Relaxed structures: SnMoS3Se

In SnMoS3Se, every Mo atom was replaced by W or Re. Each began in the structure of SnMoS3Se, and the atoms and the lattice relaxed within its symmetry.

SnMoS3Se (P3m1), unstable to distortion according to a learned potential, relaxed in rev-vdW-DF2 (VASP):
{"group": "P3m1", "cell": {"a": 3.502, "c": 11.907}, "sites": [["Mo", "1b", "1/3", "2/3", 0.6371], ["S", "1a", 0, 0, 0.9899], ["S", "1b", "1/3", "2/3", 0.2498], ["S", "1c", "2/3", "1/3", 0.7535], ["Se", "1a", 0, 0, 0.5], ["Sn", "1c", "2/3", "1/3", 0.1197]]}

SnWS3Se (P3m1), unstable to distortion according to a learned potential, relaxed in rev-vdW-DF2 (VASP):
{"group": "P3m1", "cell": {"a": 3.502, "c": 11.965}, "sites": [["S", "1a", 0, 0, 0.9912], ["S", "1b", "1/3", "2/3", 0.2498], ["S", "1c", "2/3", "1/3", 0.7522], ["Se", "1a", 0, 0, 0.5003], ["Sn", "1c", "2/3", "1/3", 0.1203], ["W", "1b", "1/3", "2/3", 0.6363]]}

SnReS3Se (P3m1), spin-polarized, unstable to distortion according to a learned potential, relaxed in rev-vdW-DF2 (VASP):
{"group": "P3m1", "cell": {"a": 3.567, "c": 11.602}, "sites": [["Re", "1b", "1/3", "2/3", 0.6404], ["S", "1a", 0, 0, 0.987], ["S", "1b", "1/3", "2/3", 0.2501], ["S", "1c", "2/3", "1/3", 0.7468], ["Se", "1a", 0, 0, 0.5071], ["Sn", "1c", "2/3", "1/3", 0.1185]]}
